Relaxed structures: CaCu2As2

In CaCu2As2, every Cu atom was replaced by Li or Ag. Each began in the structure of CaCu2As2, and the atoms and the lattice relaxed within its symmetry.

CaCu2As2 (P-3m1), relaxed in r2SCAN (our DFT code):
{"group": "P-3m1", "cell": {"a": 3.96, "c": 7.033}, "sites": [["As", "2d", "1/3", "2/3", 0.7287], ["Ca", "1a", 0, 0, 0], ["Cu", "2d", "1/3", "2/3", 0.3879]]}

CaCu2As2 (P-3m1), relaxed in PBEsol (our DFT code):
{"group": "P-3m1", "cell": {"a": 3.923, "c": 6.982}, "sites": [["As", "2d", "1/3", "2/3", 0.7297], ["Ca", "1a", 0, 0, 0], ["Cu", "2d", "1/3", "2/3", 0.3881]]}

CaCu2As2 (P-3m1), relaxed in BEEF-vdW (VASP):
{"group": "P-3m1", "cell": {"a": 4.04, "c": 7.112}, "sites": [["As", "2d", "1/3", "2/3", 0.7309], ["Ca", "1a", 0, 0, 0], ["Cu", "2d", "1/3", "2/3", 0.3868]]}

CaLi2As2 (P-3m1), unstable to distortion according to a learned potential, relaxed in PBEsol (our DFT code):
{"group": "P-3m1", "cell": {"a": 3.889, "c": 7.804}, "sites": [["As", "2d", "1/3", "2/3", 0.7468], ["Ca", "1a", 0, 0, 0], ["Li", "2d", "1/3", "2/3", 0.4053]]}

CaLi2As2 (P-3m1), unstable to distortion according to a learned potential, relaxed in BEEF-vdW (VASP):
{"group": "P-3m1", "cell": {"a": 4.019, "c": 7.79}, "sites": [["As", "2d", "1/3", "2/3", 0.744], ["Ca", "1a", 0, 0, 0], ["Li", "2d", "1/3", "2/3", 0.402]]}

CaAg2As2 (P-3m1), relaxed in PBEsol (our DFT code):
{"group": "P-3m1", "cell": {"a": 4.384, "c": 6.417}, "sites": [["Ag", "2d", "1/3", "2/3", 0.3372], ["As", "2d", "1/3", "2/3", 0.7477], ["Ca", "1a", 0, 0, 0]]}

CaAg2As2 (P-3m1), relaxed in BEEF-vdW (VASP):
{"group": "P-3m1", "cell": {"a": 4.524, "c": 6.571}, "sites": [["Ag", "2d", "1/3", "2/3", 0.3404], ["As", "2d", "1/3", "2/3", 0.7539], ["Ca", "1a", 0, 0, 0]]}

CaLi2As2 (P-3m1), held on the lattice of CaCu2As2, relaxed in r2SCAN (our DFT code):
{"group": "P-3m1", "cell": {"a": 3.96, "c": 7.034}, "sites": [["As", "2d", "1/3", "2/3", 0.7444], ["Ca", "1a", 0, 0, 0], ["Li", "2d", "1/3", "2/3", 0.3926]]}

CaLi2As2 (P-3m1), held on the lattice of CaCu2As2, relaxed in PBEsol (our DFT code):
{"group": "P-3m1", "cell": {"a": 3.922, "c": 6.984}, "sites": [["As", "2d", "1/3", "2/3", 0.7457], ["Ca", "1a", 0, 0, 0], ["Li", "2d", "1/3", "2/3", 0.3929]]}

CaLi2As2 (P-3m1), held on the lattice of CaCu2As2, relaxed in BEEF-vdW (VASP):
{"group": "P-3m1", "cell": {"a": 4.04, "c": 7.113}, "sites": [["As", "2d", "1/3", "2/3", 0.7431], ["Ca", "1a", 0, 0, 0], ["Li", "2d", "1/3", "2/3", 0.3892]]}
